Crystal record: La4Se3SCl4 (Pm)

This crystal was modelled from LaSeCl (Pnma) by replacing 25% of the Se by S in an ordered pattern.

We optimised the atoms and lattice with plane-wave r2SCAN in our DFT code, keeping the symmetry. We then ran G0W0@HSE06 (VASP) on the result. For comparison we relaxed it with PBEsol (our DFT code).

Computing times, on virtual CPUs of a shared AMD EPYC server
Method | k-points | One run
r2SCAN (our DFT code) | 3×6×3 | 1.8 min on 1 CPU
PBEsol (our DFT code) | 3×6×3 | 60 s on 1 CPU
HISS+SOC (our DFT code) | 2×4×2 | 5.6 min on 8 CPUs
HSE06 (our DFT code) | 2×4×2 | 3.1 min on 1 CPU
G0W0@HSE06 (VASP) | 2×3×1 | not given
evGW0@PBEsol (VASP) | 2×3×1 | not given
One run is the wall time to compute the 12-atom cell from scratch, at fixed geometry with those k-points, plus any analysis of its bands, orbitals and charges, which differs between methods. Semilocal runs correct the energies, forces and stresses of HISS+SOC (our DFT code) and HSE06 (our DFT code) for a coarse k-mesh, and a single run's time leaves them out.

The G0W0@HSE06 gap is rough, as its basis and k-mesh aren't fully converged. The formation energy's elemental references include the S8 molecule.

The crystal is monoclinic (Pm). Its primitive cell in extended XYZ format, in Å:
12
Lattice="7.6001 0 -0.0143 0 4.3482 0 -0.0172 0 9.1142" pbc="T T T"
Cl 4.808 1.087 8.56
Cl 2.79 3.261 0.556
Cl 6.561 3.261 3.984
Cl 1.016 1.087 5.09
S 4.08 1.087 3.008
Se 3.48 3.261 6.123
Se 7.265 3.261 7.532
Se 0.306 1.087 1.567
La 5.592 1.087 5.692
La 2.047 3.261 3.367
La 5.757 3.261 1.2
La 1.795 1.087 7.921

At 0 K, r2SCAN finds no imaginary vibration at the zone centre. Its r2SCAN energy of mixing from LaSeCl and LaSCl in the Pnma structure is +3 meV/atom.

Band gap (eV): r2SCAN gives 1.78, G0W0@HSE06 gives 2.70, PBEsol gives 1.20
Formation energy (eV/atom): r2SCAN gives −2.571, PBEsol gives −2.277
Volume per atom (Å³): r2SCAN gives 25.10, PBEsol gives 23.93
Mean static permittivity: r2SCAN gives 19.3
Bulk modulus (GPa): PBEsol gives 72
Harmonic-mean electron mass (m_e): r2SCAN gives 0.713, PBEsol gives 0.651

In r2SCAN the gap is direct; the valence edge is mainly Se p; the conduction edge is mainly La d. The self-consistent evGW0@PBEsol in the program VASP gives a band gap of 2.90 eV.